Relaxed structures: MgBe2Se3

In MgBe2Se3, a fraction x of the Se atoms was replaced by S. Every composition used one cell of 12 atoms with 6 of these sites, and the atoms and the lattice relaxed.

MgBe2Se3 (Cc), relaxed in optB86b-vdW (VASP):
{"group": "Cc", "cell": {"a": 6.63, "b": 11.609, "c": 6.567, "beta": 108.4}, "sites": [["Be", "4a", 0.0038, 0.2571, 0.5075], ["Be", "4a", 0.4981, 0.0833, 0.5066], ["Mg", "4a", 0.4999, 0.4125, 0.4999], ["Se", "4a", 0.0943, 0.4198, 0.3703], ["Se", "4a", 0.1412, 0.2688, 0.8737], ["Se", "4a", 0.1454, 0.1018, 0.4044]]}

MgBe2Se2S (Cc), relaxed in PBEsol (our DFT code):
{"group": "Cc", "cell": {"a": 6.438, "b": 11.314, "c": 6.454, "beta": 108.27}, "sites": [["Be", "4a", 0.0137, 0.416, 0.9985], ["Be", "4a", 0.4922, 0.249, 0.997], ["Mg", "4a", 0.4905, 0.4182, 0.4865], ["S", "4a", 0.3533, 0.3983, 0.0936], ["Se", "4a", 0.3606, 0.2326, 0.6292], ["Se", "4a", 0.407, 0.0809, 0.1328]]}

MgBe2Se2S (Cc), relaxed in optB86b-vdW (VASP):
{"group": "Cc", "cell": {"a": 6.48, "b": 11.374, "c": 6.499, "beta": 108.35}, "sites": [["Be", "4a", 0.0141, 0.4159, 0.9986], ["Be", "4a", 0.4919, 0.2495, 0.9973], ["Mg", "4a", 0.4904, 0.4186, 0.486], ["S", "4a", 0.3541, 0.3992, 0.0946], ["Se", "4a", 0.3613, 0.2337, 0.6288], ["Se", "4a", 0.4053, 0.081, 0.1322]]}

MgBe2SeS2 (Cc), relaxed in r2SCAN (our DFT code):
{"group": "Cc", "cell": {"a": 6.335, "b": 11.227, "c": 6.356, "beta": 108.38}, "sites": [["Be", "4a", 0.0001, 0.2512, 0.4896], ["Be", "4a", 0.0089, 0.4094, 0.0019], ["Mg", "4a", 0.4848, 0.4129, 0.4926], ["S", "4a", 0.3564, 0.3974, 0.0945], ["S", "4a", 0.3618, 0.2329, 0.6288], ["Se", "4a", 0.4051, 0.0814, 0.1301]]}

MgBe2SeS2 (Cc), relaxed in PBEsol (our DFT code):
{"group": "Cc", "cell": {"a": 6.295, "b": 11.186, "c": 6.312, "beta": 108.31}, "sites": [["Be", "4a", 0.0006, 0.2517, 0.4889], ["Be", "4a", 0.0088, 0.4094, 0.0018], ["Mg", "4a", 0.4842, 0.4129, 0.4938], ["S", "4a", 0.3557, 0.3961, 0.0935], ["S", "4a", 0.3608, 0.2316, 0.6293], ["Se", "4a", 0.4071, 0.081, 0.1304]]}

MgBe2SeS2 (Cc), relaxed in optB86b-vdW (VASP):
{"group": "Cc", "cell": {"a": 6.334, "b": 11.237, "c": 6.355, "beta": 108.37}, "sites": [["Be", "4a", 0.0005, 0.2512, 0.489], ["Be", "4a", 0.0089, 0.4091, 0.0021], ["Mg", "4a", 0.4843, 0.4131, 0.493], ["S", "4a", 0.3564, 0.397, 0.0944], ["S", "4a", 0.3616, 0.2327, 0.6289], ["Se", "4a", 0.4054, 0.0812, 0.1301]]}

Mg2Be4SeS5 (P1), relaxed in PBEsol (our DFT code):
12
Lattice="3.1234 -5.5274 -0.0003 3.1377 5.5355 0.0051 -1.9541 0.0004 5.9194" pbc="T T T"
Be 3.156 -0.918 0.035
S 5.172 -1.138 0.549
S 2.001 -2.554 0.757
S 2.321 0.909 0.783
Be 2.165 -2.746 2.892
Be 2.207 0.999 2.901
Mg 2.057 4.559 2.937
S 4.183 1.154 3.523
Se 1.303 -0.876 3.726
S 1.015 2.538 3.723
Mg 1.184 -4.56 5.917
Be 1.181 2.687 5.881

Mg2Be4SeS5 (P1), relaxed in optB86b-vdW (VASP):
12
Lattice="3.1418 -5.5519 -0.0025 3.1554 5.5596 0.0023 -1.9701 0.0002 5.9578" pbc="T T T"
Be 3.174 -0.924 0.035
S 5.204 -1.133 0.555
S 2.019 -2.578 0.759
S 2.323 0.915 0.783
Be 2.175 -2.764 2.91
Be 2.218 1.007 2.917
Mg 2.069 4.581 2.95
S 4.207 1.149 3.546
Se 1.299 -0.882 3.746
S 1.024 2.561 3.743
Mg 1.186 -4.583 5.949
Be 1.181 2.702 5.918
